Computed properties of LiCrAsBr (P3m1)

LiCrAsBr was derived from LiCrAsI (P3m1; itself made from MnTe by substitution) by replacing I by Br.

How was it computed?
GPAW relaxed the cell in PBE, with GPAW's PBE PAW data sets, plane waves to 550 eV, Gaussian smearing of 0.02 eV. That geometry also served for the hybrid HSEsol (VASP). A copy was also relaxed with PBEsol+U (VASP; U = 3.7 eV on Cr d).

Computing times, on virtual CPUs of a shared server
Method | k-points | One run
PBE (GPAW) | 9×9×4 | 37 s on 2 CPUs
PBEsol+U (VASP) | 9×9×4 | not given
HSEsol (VASP) | 5×5×3 | not given
One run is the wall time to compute the 4-atom cell from scratch, at fixed geometry with those k-points, plus any analysis of its bands, orbitals and charges, which differs between methods.

The HSEsol k-mesh misses a band edge, which was reached by a step of 0.16 eV along the PBE bands. The formation energy's elemental references include the Br2 molecule. Bulk LiCrAsBr was computed with parallel spins. At its relaxed geometry under PBE, the lower of two antiparallel starts ends within 15 meV per magnetic atom, so the true order is left open.

Where are the atoms?
data_LiCrAsBr
_symmetry_space_group_name_H-M 'P3m1'
_symmetry_Int_Tables_number 156
_cell_length_a 3.688
_cell_length_b 3.688
_cell_length_c 6.632
_cell_angle_alpha 90
_cell_angle_beta 90
_cell_angle_gamma 120
loop_
_atom_site_label
_atom_site_fract_x
_atom_site_fract_y
_atom_site_fract_z
Li1 0 0 0.9785
Cr1 0 0 0.5338
As1 0.6667 0.3333 0.7278
Br1 0.3333 0.6667 0.2599

What does the calculation predict?
Band gap (eV): PBE gives 0.49, HSEsol gives 1.06, PBEsol+U gives 0.00
Formation energy (eV/atom): PBE gives −0.593
Spin moment per atom (μB): PBE gives 0.75, HSEsol gives 0.75, PBEsol+U gives 0.77
Volume per atom (Å³): PBE gives 19.53, PBEsol+U gives 19.35

In PBE the valence edge is mainly Cr d and As p; the conduction edge is mainly Cr d. TPSS in the program VASP has no result, as it failed a test of convergence.

What is known of its stability?
At 0 K, PBE finds no imaginary vibration at the zone centre.